Relaxed structures: AuSnBi

Films of AuSnBi with (11-20) faces were cut to different thicknesses. Each has the bulk's composition, and bare surfaces. The in-plane lattice was held at the bulk's, and all atoms relaxed.

The (11-20) surface of AuSnBi (P3m1), 4.2 Å film, relaxed in PBEsol (VASP):
6
Lattice="5.0507 0 0 0 7.3084 0 0 0 15.1006" pbc="T T F"
Bi 1.671 5.951 6.464
Sn 3.536 1.378 6.554
Au 0.032 3.634 6.768
Au 0.032 7.288 8.333
Sn 3.536 5.032 8.547
Bi 1.671 2.297 8.637

The (11-20) surface of AuSnBi (P3m1), 6.3 Å film, relaxed in PBEsol (VASP):
9
Lattice="5.0507 0 0 0 7.3084 0 0 0 17.2013" pbc="T T F"
Bi 1.23 6.155 6.037
Sn 4.208 1.177 6.72
Au 5.036 3.829 7.044
Bi 1.732 2.139 8.601
Sn 2.877 5.286 8.601
Au 0.262 6.796 8.601
Au 5.036 3.829 10.157
Sn 4.208 1.177 10.481
Bi 1.23 6.155 11.164

The (11-20) surface of AuSnBi (P3m1), 8.4 Å film, relaxed in PBEsol (VASP):
12
Lattice="5.0507 0 0 0 7.3084 0 0 0 19.3019" pbc="T T F"
Sn 3.983 1.036 6.572
Bi 1.287 6.183 6.63
Au 4.947 3.631 6.674
Bi 1.733 2.318 8.37
Sn 3.545 5.075 8.514
Au 0.033 0.028 8.944
Au 0.033 3.682 10.358
Sn 3.545 1.42 10.788
Bi 1.733 5.973 10.932
Au 4.947 7.285 12.628
Bi 1.287 2.529 12.672
Sn 3.983 4.69 12.73

The (11-20) surface of AuSnBi (P3m1), 10.5 Å film, relaxed in PBEsol (VASP):
15
Lattice="5.0507 0 0 0 7.3084 0 0 0 21.4025" pbc="T T F"
Bi 1.34 6.549 6.256
Sn 4.415 1.683 6.354
Au 0.733 3.904 7.22
Sn 3.315 4.815 8.124
Bi 2.149 1.59 8.479
Au 4.786 7.172 8.558
Sn 4.674 1.634 10.701
Au 2.834 3.766 10.701
Bi 0.366 5.293 10.701
Au 4.786 7.172 12.844
Bi 2.149 1.59 12.923
Sn 3.315 4.815 13.279
Au 0.733 3.904 14.183
Sn 4.415 1.683 15.048
Bi 1.34 6.549 15.147
